Relaxed structures: TaRu3

Films of TaRu3 with (111) faces were cut to different thicknesses. Each has the bulk's composition, and bare surfaces. The in-plane lattice was held at the bulk's, and all atoms relaxed.

The (111) surface of TaRu3 (Pm-3m), 4.5 Å film, relaxed in PBEsol (GPAW):
8
Lattice="5.4508 0 0 -2.7254 4.7205 0 0 0 15.2257" pbc="T T F"
Ru 0 1.564 6.581
Ta 2.725 1.573 6.635
Ru -1.371 3.938 6.581
Ru 1.371 3.938 6.581
Ru 1.354 0.782 8.645
Ru 4.096 0.782 8.645
Ta 0 3.147 8.591
Ru 2.725 3.156 8.645

The (111) surface of TaRu3 (Pm-3m), 4.5 Å film, relaxed in PBE (CP2K):
8
Lattice="5.5057 0 0 -2.7529 4.7681 0 0 0 15.2257" pbc="T T F"
Ru 0 1.581 6.566
Ru -1.384 3.978 6.566
Ru 1.384 3.978 6.566
Ta 2.753 1.589 6.65
Ta 0 3.179 8.576
Ru 1.369 0.79 8.659
Ru 4.137 0.79 8.659
Ru 2.753 3.187 8.659

The (111) surface of TaRu3 (Pm-3m), 6.7 Å film, relaxed in PBEsol (GPAW):
12
Lattice="5.4508 0 0 -2.7254 4.7205 0 0 0 17.4515" pbc="T T F"
Ru 0 1.556 6.562
Ta 2.725 1.573 6.626
Ru -1.378 3.943 6.562
Ru 1.378 3.943 6.562
Ru 1.363 0.787 8.726
Ru 4.088 0.787 8.726
Ta 0 3.147 8.726
Ru 2.725 3.147 8.726
Ta 0 0 10.826
Ru 2.725 0.018 10.89
Ru 1.378 2.351 10.89
Ru 4.073 2.351 10.89

The (111) surface of TaRu3 (Pm-3m), 6.7 Å film, relaxed in PBE (CP2K):
12
Lattice="5.5057 0 0 -2.7529 4.7681 0 0 0 17.4515" pbc="T T F"
Ru 0 1.574 6.539
Ru -1.389 3.981 6.539
Ru 1.389 3.981 6.539
Ta 2.753 1.589 6.616
Ru 1.376 0.795 8.726
Ru 4.129 0.795 8.726
Ta 0 3.179 8.726
Ru 2.753 3.179 8.726
Ta 0 0 10.835
Ru 2.753 0.015 10.913
Ru 1.389 2.377 10.913
Ru 4.116 2.377 10.913

The (111) surface of TaRu3 (Pm-3m), 8.9 Å film, relaxed in PBEsol (GPAW):
16
Lattice="5.4508 0 0 -2.7254 4.7205 0 0 0 19.6772" pbc="T T F"
Ru 0 1.569 6.56
Ta 2.725 1.573 6.635
Ru -1.366 3.936 6.56
Ru 1.366 3.936 6.56
Ru 1.371 0.792 8.7
Ru 4.079 0.792 8.7
Ta 0 3.147 8.695
Ru 2.725 3.137 8.7
Ta 0 0 10.983
Ru 2.725 0.01 10.977
Ru 1.371 2.355 10.977
Ru 4.079 2.355 10.977
Ta 2.725 1.573 13.042
Ru 0 1.578 13.117
Ru -1.359 3.932 13.117
Ru 1.359 3.932 13.117

The (111) surface of TaRu3 (Pm-3m), 8.9 Å film, relaxed in PBE (CP2K):
16
Lattice="5.5057 0 0 -2.7529 4.7681 0 0 0 19.6772" pbc="T T F"
Ru 0 1.586 6.524
Ru -1.379 3.975 6.524
Ru 1.379 3.975 6.524
Ta 2.753 1.589 6.624
Ru 1.384 0.799 8.691
Ru 4.122 0.799 8.691
Ta 0 3.179 8.667
Ru 2.753 3.17 8.691
Ta 0 0 11.01
Ru 2.753 0.008 10.986
Ru 1.384 2.38 10.986
Ru 4.122 2.38 10.986
Ta 2.753 1.589 13.053
Ru 0 1.592 13.154
Ru -1.374 3.972 13.154
Ru 1.374 3.972 13.154
